Relaxed structures: GaAl5N6

In GaAl5N6, one N atom in 18 (site 2 of 3) was replaced by C, O or Si. All runs used one cell of 36 atoms, in which the atoms and the lattice relaxed.

C substituting for N (site 2 of 3) in GaAl5N6 (P31m), 1 in 18, spin-polarized, relaxed in r2SCAN (VASP):
{"group": "R3m", "cell": {"a": 9.37, "c": 15.15}, "sites": [["Al", "9b", 0.1038, 0.5519, 0.5024], ["Al", "9b", 0.1092, 0.5546, 0.166], ["Al", "9b", 0.1102, 0.5551, 0.8335], ["Al", "18c", 0.0001, 0.3322, 0.667], ["C", "3a", 0, 0, 0.7943], ["Ga", "3a", 0, 0, 0.3337], ["Ga", "3a", 0, 0, 0.6657], ["Ga", "3a", 0, 0, 0.9993], ["N", "3a", 0, 0, 0.1305], ["N", "3a", 0, 0, 0.4634], ["N", "9b", 0.1031, 0.5516, 0.2903], ["N", "9b", 0.1032, 0.5516, 0.6273], ["N", "9b", 0.1049, 0.5525, 0.9591], ["N", "18c", 0.0004, 0.3347, 0.7926]]}

C substituting for N (site 2 of 3) in GaAl5N6 (P31m), 1 in 18, spin-polarized, relaxed in PBEsol (VASP):
{"group": "R3m", "cell": {"a": 9.388, "c": 15.163}, "sites": [["Al", "9b", 0.1044, 0.5522, 0.5021], ["Al", "9b", 0.1094, 0.5547, 0.1658], ["Al", "9b", 0.1105, 0.5553, 0.8335], ["Al", "18c", 0.0001, 0.3323, 0.667], ["C", "3a", 0, 0, 0.7943], ["Ga", "3a", 0, 0, 0.3337], ["Ga", "3a", 0, 0, 0.6658], ["Ga", "3a", 0, 0, 0.9993], ["N", "3a", 0, 0, 0.13], ["N", "3a", 0, 0, 0.463], ["N", "9b", 0.1041, 0.5521, 0.2906], ["N", "9b", 0.1041, 0.5521, 0.6274], ["N", "9b", 0.1059, 0.5529, 0.9593], ["N", "18c", 0.0004, 0.3349, 0.7927]]}

O substituting for N (site 2 of 3) in GaAl5N6 (P31m), 1 in 18, spin-polarized, relaxed in r2SCAN (VASP):
{"group": "R3m", "cell": {"a": 9.334, "c": 15.266}, "sites": [["Al", "9b", 0.1065, 0.5533, 0.5045], ["Al", "9b", 0.1082, 0.5541, 0.164], ["Al", "9b", 0.1093, 0.5546, 0.8324], ["Al", "18c", 0.0001, 0.3312, 0.6665], ["Ga", "3a", 0, 0, 0.0001], ["Ga", "3a", 0, 0, 0.3315], ["Ga", "3a", 0, 0, 0.6592], ["N", "3a", 0, 0, 0.1303], ["N", "3a", 0, 0, 0.4613], ["N", "9b", 0.0997, 0.5499, 0.2867], ["N", "9b", 0.1018, 0.5509, 0.6284], ["N", "9b", 0.1041, 0.5521, 0.9576], ["N", "18c", 0.0013, 0.3312, 0.7916], ["O", "3a", 0, 0, 0.8283]]}

O substituting for N (site 2 of 3) in GaAl5N6 (P31m), 1 in 18, spin-polarized, relaxed in PBEsol (VASP):
{"group": "R3m", "cell": {"a": 9.358, "c": 15.263}, "sites": [["Al", "9b", 0.1062, 0.5531, 0.504], ["Al", "9b", 0.1085, 0.5543, 0.1642], ["Al", "9b", 0.1096, 0.5548, 0.8324], ["Al", "18c", 0, 0.3314, 0.6665], ["Ga", "3a", 0, 0, 0.0001], ["Ga", "3a", 0, 0, 0.3318], ["Ga", "3a", 0, 0, 0.6602], ["N", "3a", 0, 0, 0.1298], ["N", "3a", 0, 0, 0.4613], ["N", "9b", 0.1012, 0.5506, 0.2876], ["N", "9b", 0.1031, 0.5516, 0.6282], ["N", "9b", 0.1053, 0.5526, 0.9579], ["N", "18c", 0.0012, 0.3317, 0.7918], ["O", "3a", 0, 0, 0.8245]]}

Si substituting for N (site 2 of 3) in GaAl5N6 (P31m), 1 in 18, spin-polarized, relaxed in r2SCAN (VASP):
{"group": "R3m", "cell": {"a": 9.481, "c": 15.366}, "sites": [["Al", "9b", 0.0767, 0.5384, 0.5095], ["Al", "9b", 0.1048, 0.5524, 0.1637], ["Al", "9b", 0.1103, 0.5551, 0.8339], ["Al", "18c", 0.0009, 0.3309, 0.6684], ["Ga", "3a", 0, 0, 0.3346], ["Ga", "3a", 0, 0, 0.6453], ["Ga", "3a", 0, 0, 0.9972], ["N", "3a", 0, 0, 0.1312], ["N", "3a", 0, 0, 0.4641], ["N", "9b", 0.0959, 0.548, 0.2854], ["N", "9b", 0.0984, 0.5492, 0.6313], ["N", "9b", 0.1041, 0.5521, 0.9602], ["N", "18c", 0.0026, 0.3399, 0.7927], ["Si", "3a", 0, 0, 0.7894]]}

Si substituting for N (site 2 of 3) in GaAl5N6 (P31m), 1 in 18, spin-polarized, relaxed in PBEsol (VASP):
{"group": "R3m", "cell": {"a": 9.49, "c": 15.401}, "sites": [["Al", "9b", 0.077, 0.5385, 0.5099], ["Al", "9b", 0.1047, 0.5524, 0.1633], ["Al", "9b", 0.1105, 0.5553, 0.8339], ["Al", "18c", 0.0009, 0.3305, 0.6685], ["Ga", "3a", 0, 0, 0.3345], ["Ga", "3a", 0, 0, 0.6443], ["Ga", "3a", 0, 0, 0.9976], ["N", "3a", 0, 0, 0.1308], ["N", "3a", 0, 0, 0.4636], ["N", "9b", 0.0968, 0.5484, 0.2852], ["N", "9b", 0.0995, 0.5498, 0.6318], ["N", "9b", 0.105, 0.5525, 0.9603], ["N", "18c", 0.0026, 0.3397, 0.7927], ["Si", "3a", 0, 0, 0.7885]]}
